Ta3AsP2 (Cm)

This crystal was built from Nb3AsP2 (Cm; itself made from NbP by substitution) by rearranging the P and As atoms into a pattern of space group Cm, then replacing Nb by Ta.

VASP relaxed the cell in PBEsol, with PBE PAW potentials (P, As, Ta_pv), a 450 eV cutoff, Gaussian smearing of 0.1 eV. A copy was also relaxed with the machine-learned potential MACE-MPA-0.

Computing times, on virtual CPUs of a shared server
Method | k-points | One run
PBEsol (VASP) | 10×10×4 | 2.2 min on 6 CPUs
r2SCAN (VASP) | 10×10×4 | 4.4 min on 8 CPUs
MACE-MPA-0 | n/a | under 1 s on 1 CPU
One run is the wall time to compute the 12-atom cell from scratch, at fixed geometry with those k-points, plus any analysis of its bands, orbitals and charges, which differs between methods.

The formation energy's elemental references include orthorhombic P.

Property | Method and value
Formation energy (eV/atom) | PBEsol gives −0.876, MACE-MPA-0 gives −0.745
Volume per atom (Å³) | PBEsol gives 15.99, MACE-MPA-0 gives 16.14
Bulk modulus (GPa) | MACE-MPA-0 gives 206

It has no band gap in PBEsol.

At 0 K, MACE-MPA-0 finds no imaginary vibration in a supercell of 24 atoms.

data_Ta3AsP2
_symmetry_space_group_name_H-M 'Cm'
_symmetry_Int_Tables_number 8
_cell_length_a 11.863
_cell_length_b 3.348
_cell_length_c 10.071
_cell_angle_alpha 90
_cell_angle_beta 106.34
_cell_angle_gamma 90
loop_
_atom_site_label
_atom_site_fract_x
_atom_site_fract_y
_atom_site_fract_z
P1 0.0867 0 0.0302
P2 0.8371 0 0.4388
As1 0.087 0 0.6918
As2 0.8356 0 0.776
P3 0.8371 0 0.1126
P4 0.0863 0 0.3565
Ta1 0.5035 0 0.1658
Ta2 0.2541 0 0.2484
Ta3 0.5023 0 0.4905
Ta4 0.2543 0 0.5721
Ta5 0.5074 0 0.8406
Ta6 0.2537 0 0.9246